Relaxed structures: Al4P2AsSb

In Al4P2AsSb, every Al atom was replaced by B or In. Each began in the structure of Al4P2AsSb, and the atoms and the lattice relaxed within its symmetry.

Al4P2AsSb (P3m1), relaxed in r2SCAN (VASP):
{"group": "P3m1", "cell": {"a": 4.016, "c": 13.262}, "sites": [["Al", "1a", 0, 0, 0.264], ["Al", "1a", 0, 0, 0.7465], ["Al", "1c", "2/3", "1/3", 0.5114], ["Al", "1c", "2/3", "1/3", 0.9805], ["As", "1a", 0, 0, 0.4492], ["P", "1a", 0, 0, 0.9263], ["P", "1c", "2/3", "1/3", 0.691], ["Sb", "1c", "2/3", "1/3", 0.1812]]}

Al4P2AsSb (P3m1), relaxed in PBEsol (VASP):
{"group": "P3m1", "cell": {"a": 4.015, "c": 13.239}, "sites": [["Al", "1a", 0, 0, 0.2638], ["Al", "1a", 0, 0, 0.7463], ["Al", "1c", "2/3", "1/3", 0.5117], ["Al", "1c", "2/3", "1/3", 0.98], ["As", "1a", 0, 0, 0.4495], ["P", "1a", 0, 0, 0.9264], ["P", "1c", "2/3", "1/3", 0.6916], ["Sb", "1c", "2/3", "1/3", 0.1806]]}

Al4P2AsSb (P3m1), relaxed in LDA (Quantum ESPRESSO):
{"group": "P3m1", "cell": {"a": 3.976, "c": 13.12}, "sites": [["Al", "1a", 0, 0, 0.2637], ["Al", "1a", 0, 0, 0.7464], ["Al", "1c", "2/3", "1/3", 0.5113], ["Al", "1c", "2/3", "1/3", 0.9807], ["As", "1a", 0, 0, 0.4491], ["P", "1a", 0, 0, 0.9267], ["P", "1c", "2/3", "1/3", 0.6913], ["Sb", "1c", "2/3", "1/3", 0.1809]]}

Al4P2AsSb (P3m1), relaxed in optPBE-vdW (VASP):
{"group": "P3m1", "cell": {"a": 4.055, "c": 13.399}, "sites": [["Al", "1a", 0, 0, 0.2636], ["Al", "1a", 0, 0, 0.7466], ["Al", "1c", "2/3", "1/3", 0.5119], ["Al", "1c", "2/3", "1/3", 0.9804], ["As", "1a", 0, 0, 0.4492], ["P", "1a", 0, 0, 0.9261], ["P", "1c", "2/3", "1/3", 0.6912], ["Sb", "1c", "2/3", "1/3", 0.181]]}

Al4P2AsSb (P3m1), relaxed in r2SCAN+D3(BJ) (GPAW):
{"group": "P3m1", "cell": {"a": 4.001, "c": 13.212}, "sites": [["Al", "1a", 0, 0, 0.2636], ["Al", "1a", 0, 0, 0.7466], ["Al", "1c", "2/3", "1/3", 0.5112], ["Al", "1c", "2/3", "1/3", 0.9809], ["As", "1a", 0, 0, 0.449], ["P", "1a", 0, 0, 0.9266], ["P", "1c", "2/3", "1/3", 0.6911], ["Sb", "1c", "2/3", "1/3", 0.181]]}

Al4P2AsSb (P3m1), relaxed in PBEsol+D3 (SIESTA):
{"group": "P3m1", "cell": {"a": 4.014, "c": 13.261}, "sites": [["Al", "1a", 0, 0, 0.2635], ["Al", "1a", 0, 0, 0.7466], ["Al", "1c", "2/3", "1/3", 0.5116], ["Al", "1c", "2/3", "1/3", 0.9807], ["As", "1a", 0, 0, 0.449], ["P", "1a", 0, 0, 0.9266], ["P", "1c", "2/3", "1/3", 0.6915], ["Sb", "1c", "2/3", "1/3", 0.1805]]}

B4P2AsSb (P3m1), relaxed in PBEsol (VASP):
{"group": "P3m1", "cell": {"a": 3.357, "c": 11.153}, "sites": [["As", "1a", 0, 0, 0.4486], ["B", "1a", 0, 0, 0.2658], ["B", "1a", 0, 0, 0.7462], ["B", "1c", "2/3", "1/3", 0.5128], ["B", "1c", "2/3", "1/3", 0.9789], ["P", "1a", 0, 0, 0.9245], ["P", "1c", "2/3", "1/3", 0.6892], ["Sb", "1c", "2/3", "1/3", 0.1839]]}

B4P2AsSb (P3m1), relaxed in optPBE-vdW (VASP):
{"group": "P3m1", "cell": {"a": 3.397, "c": 11.288}, "sites": [["As", "1a", 0, 0, 0.4484], ["B", "1a", 0, 0, 0.2652], ["B", "1a", 0, 0, 0.7464], ["B", "1c", "2/3", "1/3", 0.5129], ["B", "1c", "2/3", "1/3", 0.9792], ["P", "1a", 0, 0, 0.9243], ["P", "1c", "2/3", "1/3", 0.6887], ["Sb", "1c", "2/3", "1/3", 0.1848]]}

B4P2AsSb (P3m1), relaxed in PBEsol+D3 (SIESTA):
{"group": "P3m1", "cell": {"a": 3.364, "c": 11.176}, "sites": [["As", "1a", 0, 0, 0.4481], ["B", "1a", 0, 0, 0.2647], ["B", "1a", 0, 0, 0.7464], ["B", "1c", "2/3", "1/3", 0.5125], ["B", "1c", "2/3", "1/3", 0.9799], ["P", "1a", 0, 0, 0.9251], ["P", "1c", "2/3", "1/3", 0.6894], ["Sb", "1c", "2/3", "1/3", 0.1839]]}

In4P2AsSb (P3m1), relaxed in r2SCAN (VASP):
{"group": "P3m1", "cell": {"a": 4.315, "c": 14.233}, "sites": [["As", "1a", 0, 0, 0.4478], ["In", "1a", 0, 0, 0.2627], ["In", "1a", 0, 0, 0.7466], ["In", "1c", "2/3", "1/3", 0.5104], ["In", "1c", "2/3", "1/3", 0.9825], ["P", "1a", 0, 0, 0.9275], ["P", "1c", "2/3", "1/3", 0.691], ["Sb", "1c", "2/3", "1/3", 0.1817]]}

In4P2AsSb (P3m1), relaxed in PBEsol (VASP):
{"group": "P3m1", "cell": {"a": 4.299, "c": 14.14}, "sites": [["As", "1a", 0, 0, 0.4487], ["In", "1a", 0, 0, 0.2635], ["In", "1a", 0, 0, 0.7457], ["In", "1c", "2/3", "1/3", 0.5115], ["In", "1c", "2/3", "1/3", 0.9804], ["P", "1a", 0, 0, 0.9275], ["P", "1c", "2/3", "1/3", 0.6922], ["Sb", "1c", "2/3", "1/3", 0.1806]]}

In4P2AsSb (P3m1), relaxed in LDA (Quantum ESPRESSO):
{"group": "P3m1", "cell": {"a": 4.254, "c": 13.996}, "sites": [["As", "1a", 0, 0, 0.4485], ["In", "1a", 0, 0, 0.2634], ["In", "1a", 0, 0, 0.7457], ["In", "1c", "2/3", "1/3", 0.5112], ["In", "1c", "2/3", "1/3", 0.9808], ["P", "1a", 0, 0, 0.9276], ["P", "1c", "2/3", "1/3", 0.6921], ["Sb", "1c", "2/3", "1/3", 0.1807]]}

In4P2AsSb (P3m1), relaxed in optPBE-vdW (VASP):
{"group": "P3m1", "cell": {"a": 4.382, "c": 14.437}, "sites": [["As", "1a", 0, 0, 0.4485], ["In", "1a", 0, 0, 0.2632], ["In", "1a", 0, 0, 0.7459], ["In", "1c", "2/3", "1/3", 0.5117], ["In", "1c", "2/3", "1/3", 0.9806], ["P", "1a", 0, 0, 0.9272], ["P", "1c", "2/3", "1/3", 0.692], ["Sb", "1c", "2/3", "1/3", 0.1809]]}

In4P2AsSb (P3m1), relaxed in r2SCAN+D3(BJ) (GPAW):
{"group": "P3m1", "cell": {"a": 4.29, "c": 14.154}, "sites": [["As", "1a", 0, 0, 0.4477], ["In", "1a", 0, 0, 0.2627], ["In", "1a", 0, 0, 0.7466], ["In", "1c", "2/3", "1/3", 0.5103], ["In", "1c", "2/3", "1/3", 0.9826], ["P", "1a", 0, 0, 0.9277], ["P", "1c", "2/3", "1/3", 0.691], ["Sb", "1c", "2/3", "1/3", 0.1815]]}

In4P2AsSb (P3m1), relaxed in PBEsol+D3 (SIESTA):
{"group": "P3m1", "cell": {"a": 4.3, "c": 14.147}, "sites": [["As", "1a", 0, 0, 0.4482], ["In", "1a", 0, 0, 0.2629], ["In", "1a", 0, 0, 0.746], ["In", "1c", "2/3", "1/3", 0.5111], ["In", "1c", "2/3", "1/3", 0.9814], ["P", "1a", 0, 0, 0.9278], ["P", "1c", "2/3", "1/3", 0.692], ["Sb", "1c", "2/3", "1/3", 0.1807]]}
